Relaxed structures: SrTe

The outermost plane of Sr on both faces of a (001) film of SrTe was replaced by Ca, Sn or Ba. The film has 8 atoms in its cell. They relaxed, at the in-plane lattice that an earlier step gave it.

A (001) film of SrTe, about 13 Å thick, relaxed in r2SCAN (VASP):
8
Lattice="4.7396 0 0 0 4.7396 0 0 0 23.0659" pbc="T T F"
Te 0 0 6.439
Sr 2.37 2.37 6.604
Sr 0 0 9.816
Te 2.37 2.37 9.886
Te 0 0 13.18
Sr 2.37 2.37 13.25
Sr 0 0 16.462
Te 2.37 2.37 16.627

A (001) film of SrTe, about 13 Å thick, with Ca for the outermost Sr, relaxed in r2SCAN (VASP):
8
Lattice="4.7396 0 0 0 4.7396 0 0 0 23.188" pbc="T T F"
Te 0 0 6.564
Ca 2.37 2.37 6.802
Sr 0 0 9.879
Te 2.37 2.37 9.93
Te 0 0 13.258
Sr 2.37 2.37 13.309
Ca 0 0 16.386
Te 2.37 2.37 16.624

A (001) film of SrTe, about 13 Å thick, with Sn for the outermost Sr, relaxed in r2SCAN (VASP):
8
Lattice="4.7396 0 0 0 4.7396 0 0 0 23.188" pbc="T T F"
Te 0 0 6.651
Sn 2.37 2.37 6.873
Sr 0 0 9.843
Te 2.37 2.37 9.905
Te 0 0 13.282
Sr 2.37 2.37 13.345
Sn 0 0 16.315
Te 2.37 2.37 16.537

A (001) film of SrTe, about 13 Å thick, with Ba for the outermost Sr, relaxed in r2SCAN (VASP):
8
Lattice="4.7396 0 0 0 4.7396 0 0 0 23.188" pbc="T T F"
Te 0 0 6.454
Ba 2.37 2.37 6.503
Sr 0 0 9.88
Te 2.37 2.37 9.95
Te 0 0 13.238
Sr 2.37 2.37 13.308
Ba 0 0 16.685
Te 2.37 2.37 16.734
